Relaxed structures: In4SbAs2P

Biaxial strain was applied to In4SbAs2P in the (110) plane. Positive strain is tensile. The atoms and the rest of the lattice relaxed, so that the only stress is the imposed one.

In4SbAs2P (P-42m), -1% biaxial strain in the (110) plane, relaxed in PBEsol (VASP):
{"group": "Cmm2", "cell": {"a": 8.618, "b": 8.772, "c": 6.07}, "sites": [["As", "4c", 0.25, 0.25, 0.4986], ["In", "4d", 0.2384, 0.5, 0.2552], ["In", "4e", 0, 0.2635, 0.748], ["P", "2b", 0, 0.5, 0.0002], ["Sb", "2a", 0, 0, 0.9962]]}

In4SbAs2P (P-42m), -2% biaxial strain in the (110) plane, relaxed in PBEsol (VASP):
{"group": "Cmm2", "cell": {"a": 8.531, "b": 8.845, "c": 6.008}, "sites": [["As", "4c", 0.25, 0.25, 0.497], ["In", "4d", 0.2398, 0.5, 0.2571], ["In", "4e", 0, 0.2648, 0.7497], ["P", "2b", 0, 0.5, 0.001], ["Sb", "2a", 0, 0, 0.9914]]}

In4SbAs2P (P-42m), -3% biaxial strain in the (110) plane, relaxed in PBEsol (VASP):
{"group": "Cmm2", "cell": {"a": 8.444, "b": 8.924, "c": 5.947}, "sites": [["As", "4c", 0.25, 0.25, 0.4953], ["In", "4d", 0.2416, 0.5, 0.2592], ["In", "4e", 0, 0.2664, 0.7518], ["P", "2b", 0, 0.5, 0.0021], ["Sb", "2a", 0, 0, 0.9856]]}

In4SbAs2P (P-42m), -3% biaxial strain in the (110) plane, other dimensions held, relaxed in PBEsol (VASP):
{"group": "Cmm2", "cell": {"a": 8.444, "b": 8.705, "c": 5.947}, "sites": [["As", "4c", 0.25, 0.25, 0.4973], ["In", "4d", 0.2404, 0.5, 0.257], ["In", "4e", 0, 0.2659, 0.7493], ["P", "2b", 0, 0.5, 0.0026], ["Sb", "2a", 0, 0, 0.9902]]}
